Relaxed structures: HfGe2SiO8

One point defect at a time was put into HfGe2SiO8: O vacancy (next to 1 Ge, 1 Hf and 1 Si); O vacancy (next to 2 Ge and 1 Si); Ge vacancy. The perfect cell has 24 atoms. Its lattice was held, and the atoms relaxed.

A neutral O vacancy (next to 1 Ge, 1 Hf and 1 Si) in HfGe2SiO8 (Cmmm), 24-atom cell, relaxed in PBEsol (VASP):
23
Lattice="0 6.2234 0 -6.3937 0 0 3.1969 -3.1117 5.8798" pbc="T T T"
Si -3.197 0.029 0.008
O -4.503 3.16 0.006
O -1.891 3.16 0.006
Si 0 2.978 0.157
O 0 4.33 1.196
O -3.197 5.015 1.237
Ge 0 0.053 1.338
O -3.197 1.2 1.364
Ge -3.197 3.085 1.406
O 0 1.903 1.454
Hf -3.197 -0.191 2.917
O -1.155 -0.074 2.939
O 1.155 -0.074 2.939
O -4.369 3.224 2.881
O -2.024 3.224 2.881
Hf 0 3.383 2.986
Ge -3.197 2.5 4.379
Ge 0 0.082 4.475
O 0 1.965 4.498
O 0 -1.833 4.68
O -3.197 -0.988 4.665
O -1.906 3.113 5.845
O 1.906 3.113 5.845

A neutral O vacancy (next to 2 Ge and 1 Si) in HfGe2SiO8 (Cmmm), 24-atom cell, relaxed in PBEsol (VASP):
23
Lattice="0 6.2234 0 -6.3937 0 0 3.1969 -3.1117 5.8798" pbc="T T T"
O -5.06 0.005 0.015
Si -3.403 0.003 0.016
O -4.482 3.113 0.016
O -1.9 3.116 0.015
Si -0.029 3.114 0.016
O -3.072 1.208 1.198
O -0.032 1.877 1.221
Ge -0.111 -0.07 1.341
Ge -3.189 3.194 1.421
O -0.019 4.259 1.394
O -3.147 5.074 1.381
O 1.12 0.07 2.912
O -4.377 2.954 2.891
O -1.186 0.154 3.02
Hf -3.239 0.251 2.959
Hf -0.037 2.866 2.952
O -2.072 3.054 2.999
O 0.055 -1.958 4.531
O -3.221 -1.143 4.517
Ge 0.005 -0.077 4.489
Ge -3.299 3.187 4.568
O -3.226 1.241 4.69
O 0.121 1.909 4.713

A neutral Ge vacancy in HfGe2SiO8 (Cmmm), 24-atom cell, spin-polarized, relaxed in PBEsol (VASP):
23
Lattice="0 6.2234 0 -6.3937 0 0 3.1969 -3.1117 5.8798" pbc="T T T"
Si -3.205 0.063 0.041
Si -0.008 3.023 0.019
O -4.603 3.031 0.132
O -1.808 3.031 0.132
O -0.008 4.344 1.057
O -3.205 4.935 1.128
Ge -0.008 0.114 1.397
Ge -3.205 3.011 1.37
O -3.205 1.136 1.483
O -0.008 1.973 1.47
O -1.186 -0.449 2.693
O 1.17 -0.449 2.693
O -4.376 3.233 2.946
O -2.035 3.233 2.946
Hf -3.205 -0.33 2.951
Hf -0.008 3.869 3.034
O -0.008 2.359 4.435
Ge -3.205 2.961 4.435
O -3.205 1.102 4.45
O -3.205 -1.299 4.698
O -0.008 -1.603 4.952
O -1.909 -3.093 5.855
O 1.892 -3.093 5.855
